Relaxed structures: Ga2AlP3

Shear strain was applied to Ga2AlP3 between [001] and [100]. The strain is the decrease of the right angle between them, in hundredths of a radian. Indices refer to the conventional cell of the ordered crystal (Imm2). On the cubic axes of the simpler crystal in which Al and Ga aren't told apart, [001] is of the type <100> and [100] is of the type <110>. Only the atoms relaxed in the strained cells.

Ga2AlP3 (Imm2), +2.25% shear strain between [001] and [100], relaxed in PBE:
{"group": "Cm", "cell": {"a": 6.673, "b": 11.684, "c": 3.896, "beta": 124.43}, "sites": [["Al", "2a", 0.0004, 0.5, 0.0028], ["Ga", "4b", 0.4998, 0.3332, 0.0019], ["P", "2a", 0.2491, 0.5, 0.7471], ["P", "4b", 0.2504, 0.1664, 0.7482]]}

Ga2AlP3 (Imm2), +4.5% shear strain between [001] and [100], relaxed in PBE:
{"group": "Cm", "cell": {"a": 6.601, "b": 11.684, "c": 3.897, "beta": 123.56}, "sites": [["Al", "2a", 0.0002, 0.5, 0.005], ["Ga", "4b", 0.4997, 0.3332, 0.0037], ["P", "2a", 0.2492, 0.5, 0.7452], ["P", "4b", 0.2506, 0.1663, 0.7461]]}

Ga2AlP3 (Imm2), +6.75% shear strain between [001] and [100], relaxed in PBE:
{"group": "Cm", "cell": {"a": 6.53, "b": 11.684, "c": 3.898, "beta": 122.69}, "sites": [["Al", "2a", 0.5, 0, 0.0072], ["Ga", "4b", 0.4994, 0.3332, 0.0055], ["P", "2a", 0.2494, 0.5, 0.7435], ["P", "4b", 0.2509, 0.1663, 0.7442]]}
